Relaxed structures: In2Ga2P3As

A uniaxial stress strained In2Ga2P3As along [0001]. Positive strain is tensile. Indices refer to the conventional cell of the ordered crystal (R3m). The atoms and the rest of the lattice relaxed, so that the only stress is the imposed one.

In2Ga2P3As (R3m), -3% uniaxial strain along [0001], relaxed in r2SCAN (VASP):
{"group": "R3m", "cell": {"a": 4.074, "c": 38.725}, "sites": [["As", "3a", 0, 0, 0.5621], ["Ga", "3a", 0, 0, 0.0028], ["Ga", "3a", 0, 0, 0.7468], ["In", "3a", 0, 0, 0.2541], ["In", "3a", 0, 0, 0.4955], ["P", "3a", 0, 0, 0.063], ["P", "3a", 0, 0, 0.319], ["P", "3a", 0, 0, 0.8068]]}

In2Ga2P3As (R3m), -3% uniaxial strain along [0001], relaxed in PBEsol (VASP):
{"group": "R3m", "cell": {"a": 4.063, "c": 38.592}, "sites": [["As", "3a", 0, 0, 0.4379], ["Ga", "3a", 0, 0, 0.2533], ["Ga", "3a", 0, 0, 0.9973], ["In", "3a", 0, 0, 0.5045], ["In", "3a", 0, 0, 0.7458], ["P", "3a", 0, 0, 0.1932], ["P", "3a", 0, 0, 0.6809], ["P", "3a", 0, 0, 0.937]]}

In2Ga2P3As (R3m), -1.5% uniaxial strain along [0001], relaxed in r2SCAN (VASP):
{"group": "R3m", "cell": {"a": 4.059, "c": 39.324}, "sites": [["As", "3a", 0, 0, 0.4382], ["Ga", "3a", 0, 0, 0.2529], ["Ga", "3a", 0, 0, 0.997], ["In", "3a", 0, 0, 0.5042], ["In", "3a", 0, 0, 0.7457], ["P", "3a", 0, 0, 0.1935], ["P", "3a", 0, 0, 0.6813], ["P", "3a", 0, 0, 0.9373]]}

In2Ga2P3As (R3m), -1.5% uniaxial strain along [0001], relaxed in PBEsol (VASP):
{"group": "R3m", "cell": {"a": 4.047, "c": 39.189}, "sites": [["As", "3a", 0, 0, 0.5618], ["Ga", "3a", 0, 0, 0.0029], ["Ga", "3a", 0, 0, 0.7469], ["In", "3a", 0, 0, 0.2545], ["In", "3a", 0, 0, 0.4958], ["P", "3a", 0, 0, 0.0628], ["P", "3a", 0, 0, 0.3188], ["P", "3a", 0, 0, 0.8065]]}

In2Ga2P3As (R3m), +1.5% uniaxial strain along [0001], relaxed in r2SCAN (VASP):
{"group": "R3m", "cell": {"a": 4.033, "c": 40.521}, "sites": [["As", "3a", 0, 0, 0.4386], ["Ga", "3a", 0, 0, 0.2526], ["Ga", "3a", 0, 0, 0.9965], ["In", "3a", 0, 0, 0.5037], ["In", "3a", 0, 0, 0.7452], ["P", "3a", 0, 0, 0.194], ["P", "3a", 0, 0, 0.6817], ["P", "3a", 0, 0, 0.9377]]}

In2Ga2P3As (R3m), +1.5% uniaxial strain along [0001], relaxed in PBEsol (VASP):
{"group": "R3m", "cell": {"a": 4.019, "c": 40.383}, "sites": [["As", "3a", 0, 0, 0.5614], ["Ga", "3a", 0, 0, 0.0034], ["Ga", "3a", 0, 0, 0.7474], ["In", "3a", 0, 0, 0.2549], ["In", "3a", 0, 0, 0.4962], ["P", "3a", 0, 0, 0.0623], ["P", "3a", 0, 0, 0.3183], ["P", "3a", 0, 0, 0.806]]}

In2Ga2P3As (R3m), +3% uniaxial strain along [0001], relaxed in r2SCAN (VASP):
{"group": "R3m", "cell": {"a": 4.022, "c": 41.12}, "sites": [["As", "3a", 0, 0, 0.4388], ["Ga", "3a", 0, 0, 0.2524], ["Ga", "3a", 0, 0, 0.9963], ["In", "3a", 0, 0, 0.5036], ["In", "3a", 0, 0, 0.745], ["P", "3a", 0, 0, 0.1942], ["P", "3a", 0, 0, 0.6819], ["P", "3a", 0, 0, 0.9378]]}

In2Ga2P3As (R3m), +3% uniaxial strain along [0001], relaxed in PBEsol (VASP):
{"group": "R3m", "cell": {"a": 4.007, "c": 40.98}, "sites": [["As", "3a", 0, 0, 0.4388], ["Ga", "3a", 0, 0, 0.2525], ["Ga", "3a", 0, 0, 0.9964], ["In", "3a", 0, 0, 0.5036], ["In", "3a", 0, 0, 0.7448], ["P", "3a", 0, 0, 0.1942], ["P", "3a", 0, 0, 0.6818], ["P", "3a", 0, 0, 0.9378]]}

In2Ga2P3As (R3m), +3% uniaxial strain along [0001], other dimensions held, relaxed in r2SCAN (VASP):
{"group": "R3m", "cell": {"a": 4.046, "c": 41.12}, "sites": [["As", "3a", 0, 0, 0.5613], ["Ga", "3a", 0, 0, 0.0036], ["Ga", "3a", 0, 0, 0.7476], ["In", "3a", 0, 0, 0.2548], ["In", "3a", 0, 0, 0.4963], ["P", "3a", 0, 0, 0.0622], ["P", "3a", 0, 0, 0.3182], ["P", "3a", 0, 0, 0.8059]]}

In2Ga2P3As (R3m), +3% uniaxial strain along [0001], other dimensions held, relaxed in PBEsol (VASP):
{"group": "R3m", "cell": {"a": 4.034, "c": 40.98}, "sites": [["As", "3a", 0, 0, 0.4387], ["Ga", "3a", 0, 0, 0.2525], ["Ga", "3a", 0, 0, 0.9964], ["In", "3a", 0, 0, 0.5037], ["In", "3a", 0, 0, 0.745], ["P", "3a", 0, 0, 0.1941], ["P", "3a", 0, 0, 0.6818], ["P", "3a", 0, 0, 0.9378]]}
